Relaxed structures: Hf3Zr2C3N2

One point defect at a time was put into Hf3Zr2C3N2: Hf-on-Zr antisite (site 1 of 2); Hf vacancy (site 3 of 3). The perfect cell has 30 atoms. Its lattice was held, and the atoms relaxed.

Hf3Zr2C3N2 (P1), relaxed in r2SCAN:
30
Lattice="-4.9033 -2.8309 0.0031 0.001 5.6601 -0.0015 1.6404 -0.9394 -13.3638" pbc="T T T"
N -3.263 0.003 -11.993
N 0.005 0.003 -11.994
N -1.628 2.833 -11.994
Hf -3.264 -1.885 -10.663
Hf -1.629 0.946 -10.664
Hf 0.006 3.776 -10.666
C -1.63 -0.941 -9.378
C -3.264 1.889 -9.378
C 0.005 1.889 -9.379
Zr -3.264 0.002 -8.037
Zr 0.004 0.002 -8.039
Zr -1.63 2.832 -8.039
N -3.265 -1.886 -6.652
N -1.631 0.945 -6.653
N 0.004 3.775 -6.655
Hf -1.632 -0.943 -5.31
Hf -3.266 1.887 -5.31
Hf 0.003 1.888 -5.312
C -3.267 0 -4.052
C 0.002 0.001 -4.054
C -1.632 2.831 -4.054
Hf -3.267 -1.887 -2.677
Hf -1.633 0.944 -2.679
Hf 0.002 3.774 -2.68
C -1.634 -0.943 -1.327
C -3.268 1.887 -1.327
C 0.001 1.887 -1.328
Zr -3.269 0 -0.031
Zr 0 0.001 -0.032
Zr -1.634 2.831 -0.032

Hf3Zr2C3N2 (P1), relaxed in PBEsol:
30
Lattice="-4.8724 -2.8131 0.0026 0.0015 5.6235 -0.0013 1.629 -0.9337 -13.2556" pbc="T T T"
N -3.243 0.002 -11.9
N 0.005 0.003 -11.901
N -1.619 2.814 -11.901
Hf -3.244 -1.873 -10.582
Hf -1.619 0.939 -10.583
Hf 0.006 3.751 -10.585
C -1.62 -0.935 -9.299
C -3.243 1.876 -9.299
C 0.004 1.877 -9.3
Zr -3.244 0.001 -7.968
Zr 0.003 0.002 -7.969
Zr -1.62 2.813 -7.969
N -3.245 -1.874 -6.603
N -1.621 0.938 -6.604
N 0.004 3.75 -6.605
Hf -1.622 -0.937 -5.275
Hf -3.245 1.874 -5.275
Hf 0.003 1.875 -5.276
C -3.246 0 -4.014
C 0.002 0.001 -4.015
C -1.621 2.812 -4.015
Hf -3.247 -1.875 -2.656
Hf -1.622 0.937 -2.658
Hf 0.002 3.75 -2.659
C -1.624 -0.937 -1.317
C -3.247 1.874 -1.317
C 0.001 1.875 -1.318
Zr -3.248 0 -0.023
Zr -0.001 0.001 -0.024
Zr -1.624 2.812 -0.024

A neutral Hf-on-Zr antisite (site 1 of 2) in Hf3Zr2C3N2 (P1), 30-atom cell, relaxed in r2SCAN:
30
Lattice="-4.9033 -2.8309 0.0031 0.001 5.6601 -0.0015 1.6404 -0.9394 -13.3638" pbc="T T T"
N -3.281 -0.007 -12.005
N 0.005 0.024 -12.007
N -1.611 2.823 -12.007
Hf -3.265 -1.884 -10.666
Hf -1.628 0.946 -10.667
Hf 0.006 3.774 -10.669
C -1.63 -0.941 -9.383
C -3.264 1.889 -9.383
C 0.005 1.889 -9.383
Zr -3.265 0.001 -8.039
Zr 0.004 0.003 -8.041
Zr -1.629 2.832 -8.041
N -3.265 -1.886 -6.651
N -1.631 0.945 -6.653
N 0.004 3.775 -6.654
Hf -1.632 -0.944 -5.308
Hf -3.265 1.887 -5.308
Hf 0.002 1.888 -5.309
C -3.267 0 -4.047
C 0.002 0.001 -4.049
C -1.632 2.831 -4.049
Hf -3.268 -1.886 -2.673
Hf -1.633 0.943 -2.675
Hf 0.003 3.775 -2.676
C -1.634 -0.954 -1.315
C -3.258 1.892 -1.315
C -0.009 1.893 -1.316
Zr -3.269 0 -0.031
Zr 0 0.001 -0.033
Hf -1.634 2.831 -0.036

A neutral Hf-on-Zr antisite (site 1 of 2) in Hf3Zr2C3N2 (P1), 30-atom cell, relaxed in PBEsol:
30
Lattice="-4.8724 -2.8131 0.0026 0.0015 5.6235 -0.0013 1.629 -0.9337 -13.2556" pbc="T T T"
N -3.259 -0.007 -11.91
N 0.005 0.021 -11.912
N -1.603 2.805 -11.912
Hf -3.244 -1.873 -10.585
Hf -1.619 0.939 -10.586
Hf 0.005 3.751 -10.587
C -1.62 -0.936 -9.303
C -3.243 1.876 -9.303
C 0.004 1.877 -9.304
Zr -3.245 0.001 -7.969
Zr 0.003 0.003 -7.97
Zr -1.619 2.813 -7.971
N -3.245 -1.874 -6.602
N -1.621 0.938 -6.604
N 0.004 3.751 -6.605
Hf -1.622 -0.938 -5.273
Hf -3.244 1.875 -5.273
Hf 0.002 1.876 -5.274
C -3.246 0 -4.01
C 0.002 0.001 -4.011
C -1.621 2.812 -4.012
Hf -3.248 -1.874 -2.652
Hf -1.622 0.936 -2.654
Hf 0.003 3.75 -2.655
C -1.624 -0.946 -1.306
C -3.239 1.879 -1.306
C -0.007 1.88 -1.308
Zr -3.248 0 -0.023
Zr 0 0.001 -0.025
Hf -1.624 2.812 -0.028

A neutral Hf vacancy (site 3 of 3) in Hf3Zr2C3N2 (P1), 30-atom cell, relaxed in r2SCAN:
29
Lattice="-4.9033 -2.8309 0.0031 0.001 5.6601 -0.0015 1.6404 -0.9394 -13.3638" pbc="T T T"
N -3.264 0.002 -11.967
N 0.004 0.002 -11.947
N -1.629 2.833 -11.947
Hf -3.264 -1.894 -10.688
Hf -1.621 0.95 -10.689
Hf -0.003 3.781 -10.685
C -1.63 -0.941 -9.37
C -3.265 1.887 -9.371
C 0.006 1.891 -9.372
Zr -3.254 -0.004 -8.015
Zr 0.004 0.015 -8.013
Zr -1.64 2.826 -8.013
N -3.264 -1.884 -6.711
N -1.631 0.944 -6.712
N 0.005 3.775 -6.665
Hf -1.591 -0.966 -5.254
Hf -3.307 1.863 -5.254
Hf 0.002 1.936 -5.255
C -3.175 -0.052 -4.11
C 0.002 0.107 -4.113
C -1.723 2.779 -4.112
Hf -3.267 -1.885 -2.693
Hf -1.633 0.942 -2.695
C -1.732 -0.887 -1.254
C 0.001 1.774 -1.254
C -3.171 1.942 -1.253
Zr -3.306 0.022 -0.097
Zr -1.595 2.853 -0.099
Zr 0.001 5.615 -0.101

A neutral Hf vacancy (site 3 of 3) in Hf3Zr2C3N2 (P1), 30-atom cell, relaxed in PBEsol:
29
Lattice="-4.8724 -2.8131 0.0026 0.0015 5.6235 -0.0013 1.629 -0.9337 -13.2556" pbc="T T T"
N -3.244 0.002 -11.884
N 0.004 0.002 -11.865
N -1.618 2.814 -11.865
Hf -3.245 -1.882 -10.605
Hf -1.612 0.944 -10.606
Hf -0.003 3.756 -10.603
C -1.62 -0.935 -9.293
C -3.245 1.874 -9.294
C 0.006 1.879 -9.295
Zr -3.235 -0.004 -7.946
Zr 0.004 0.013 -7.945
Zr -1.629 2.808 -7.945
N -3.245 -1.872 -6.648
N -1.621 0.937 -6.649
N 0.005 3.75 -6.61
Hf -1.584 -0.959 -5.225
Hf -3.283 1.853 -5.225
Hf 0.003 1.92 -5.226
C -3.166 -0.046 -4.065
C 0.002 0.093 -4.068
C -1.701 2.767 -4.067
Hf -3.247 -1.873 -2.668
Hf -1.623 0.936 -2.669
C -1.71 -0.888 -1.255
C 0.001 1.775 -1.255
C -3.161 1.923 -1.254
Zr -3.283 0.02 -0.079
Zr -1.588 2.832 -0.081
Zr 0.001 5.582 -0.083
